Relaxed structures: BaAu2

In BaAu2, every Ba atom was replaced by Ca, Sr or Yb. Each began in the structure of BaAu2, and the atoms and the lattice relaxed within its symmetry.

BaAu2 (P6/mmm), relaxed in r2SCAN (VASP):
{"group": "P6/mmm", "cell": {"a": 4.834, "c": 4.209}, "sites": [["Au", "2c", "1/3", "2/3", 0], ["Ba", "1b", 0, 0, 0.5]]}

BaAu2 (P6/mmm), relaxed in OFR2 (VASP):
{"group": "P6/mmm", "cell": {"a": 4.785, "c": 4.142}, "sites": [["Au", "2c", "1/3", "2/3", 0], ["Ba", "1b", 0, 0, 0.5]]}

BaAu2 (P6/mmm), relaxed in LAK (VASP):
{"group": "P6/mmm", "cell": {"a": 5.019, "c": 4.218}, "sites": [["Au", "2c", "1/3", "2/3", 0], ["Ba", "1b", 0, 0, 0.5]]}

BaAu2 (P6/mmm), relaxed in vdW-DF (SIESTA):
{"group": "P6/mmm", "cell": {"a": 5.006, "c": 4.26}, "sites": [["Au", "2c", "1/3", "2/3", 0], ["Ba", "1b", 0, 0, 0.5]]}

CaAu2 (P6/mmm), unstable to distortion according to a learned potential, relaxed in PBEsol (VASP):
{"group": "P6/mmm", "cell": {"a": 4.672, "c": 3.449}, "sites": [["Au", "2c", "1/3", "2/3", 0], ["Ca", "1b", 0, 0, 0.5]]}

CaAu2 (P6/mmm), unstable to distortion according to a learned potential, relaxed in OFR2 (VASP):
{"group": "P6/mmm", "cell": {"a": 4.668, "c": 3.477}, "sites": [["Au", "2c", "1/3", "2/3", 0], ["Ca", "1b", 0, 0, 0.5]]}

CaAu2 (P6/mmm), unstable to distortion according to a learned potential, relaxed in LAK (VASP):
{"group": "P6/mmm", "cell": {"a": 4.806, "c": 3.618}, "sites": [["Au", "2c", "1/3", "2/3", 0], ["Ca", "1b", 0, 0, 0.5]]}

SrAu2 (P6/mmm), relaxed in r2SCAN (VASP) (doubtful):
{"group": "P6/mmm", "cell": {"a": 4.751, "c": 3.919}, "sites": [["Au", "2c", "1/3", "2/3", 0], ["Sr", "1b", 0, 0, 0.5]]}

SrAu2 (P6/mmm), relaxed in PBEsol (VASP):
{"group": "P6/mmm", "cell": {"a": 4.705, "c": 3.858}, "sites": [["Au", "2c", "1/3", "2/3", 0], ["Sr", "1b", 0, 0, 0.5]]}

SrAu2 (P6/mmm), relaxed in OFR2 (VASP):
{"group": "P6/mmm", "cell": {"a": 4.713, "c": 3.865}, "sites": [["Au", "2c", "1/3", "2/3", 0], ["Sr", "1b", 0, 0, 0.5]]}

SrAu2 (P6/mmm), relaxed in LAK (VASP):
{"group": "P6/mmm", "cell": {"a": 4.891, "c": 3.938}, "sites": [["Au", "2c", "1/3", "2/3", 0], ["Sr", "1b", 0, 0, 0.5]]}

SrAu2 (P6/mmm), relaxed in vdW-DF (SIESTA):
{"group": "P6/mmm", "cell": {"a": 4.914, "c": 3.958}, "sites": [["Au", "2c", "1/3", "2/3", 0], ["Sr", "1b", 0, 0, 0.5]]}

YbAu2 (P6/mmm), relaxed in PBEsol (VASP):
{"group": "P6/mmm", "cell": {"a": 4.638, "c": 3.294}, "sites": [["Au", "2c", "1/3", "2/3", 0], ["Yb", "1b", 0, 0, 0.5]]}

YbAu2 (P6/mmm), relaxed in OFR2 (VASP):
{"group": "P6/mmm", "cell": {"a": 4.636, "c": 3.331}, "sites": [["Au", "2c", "1/3", "2/3", 0], ["Yb", "1b", 0, 0, 0.5]]}

YbAu2 (P6/mmm), relaxed in LAK (VASP):
{"group": "P6/mmm", "cell": {"a": 4.763, "c": 3.492}, "sites": [["Au", "2c", "1/3", "2/3", 0], ["Yb", "1b", 0, 0, 0.5]]}

SrAu2 (P6/mmm), held on the lattice of BaAu2, relaxed in r2SCAN (VASP):
{"group": "P6/mmm", "cell": {"a": 4.834, "c": 4.21}, "sites": [["Au", "2c", "1/3", "2/3", 0], ["Sr", "1b", 0, 0, 0.5]]}

SrAu2 (P6/mmm), held on the lattice of BaAu2, relaxed in PBEsol (VASP):
{"group": "P6/mmm", "cell": {"a": 4.772, "c": 4.132}, "sites": [["Au", "2c", "1/3", "2/3", 0], ["Sr", "1b", 0, 0, 0.5]]}

SrAu2 (P6/mmm), held on the lattice of BaAu2, relaxed in OFR2 (VASP):
{"group": "P6/mmm", "cell": {"a": 4.785, "c": 4.142}, "sites": [["Au", "2c", "1/3", "2/3", 0], ["Sr", "1b", 0, 0, 0.5]]}

SrAu2 (P6/mmm), held on the lattice of BaAu2, relaxed in LAK (VASP):
{"group": "P6/mmm", "cell": {"a": 5.019, "c": 4.218}, "sites": [["Au", "2c", "1/3", "2/3", 0], ["Sr", "1b", 0, 0, 0.5]]}
